Relaxed structures: Co2ZrSi2

Shear strain was applied to Co2ZrSi2 between [100] and [001]. The strain is the decrease of the right angle between them, in hundredths of a radian. Indices refer to the conventional cell of the ordered crystal (I4/mmm). Only the atoms relaxed in the strained cells.

Co2ZrSi2 (I4/mmm), +0.75% shear strain between [100] and [001], relaxed in PBEsol (VASP):
{"group": "C2/m", "cell": {"a": 10.249, "b": 3.705, "c": 3.705, "beta": 110.76}, "sites": [["Co", "4i", 0.25, 0.5, 0.2493], ["Si", "4i", 0.1222, 0.5, 0.6229], ["Zr", "2a", 0, 0, 0]]}

Co2ZrSi2 (I4/mmm), +1.5% shear strain between [100] and [001], relaxed in PBEsol (VASP):
{"group": "C2/m", "cell": {"a": 10.223, "b": 3.705, "c": 3.705, "beta": 110.38}, "sites": [["Co", "4i", 0.25, 0, 0.7514], ["Si", "4i", 0.1222, 0.5, 0.6236], ["Zr", "2a", 0, 0, 0]]}

Co2ZrSi2 (I4/mmm), +2.25% shear strain between [100] and [001], relaxed in PBEsol (VASP):
{"group": "C2/m", "cell": {"a": 10.197, "b": 3.705, "c": 3.705, "beta": 110.01}, "sites": [["Co", "4i", 0.25, 0, 0.7521], ["Si", "4i", 0.1222, 0.5, 0.6243], ["Zr", "2a", 0, 0, 0]]}
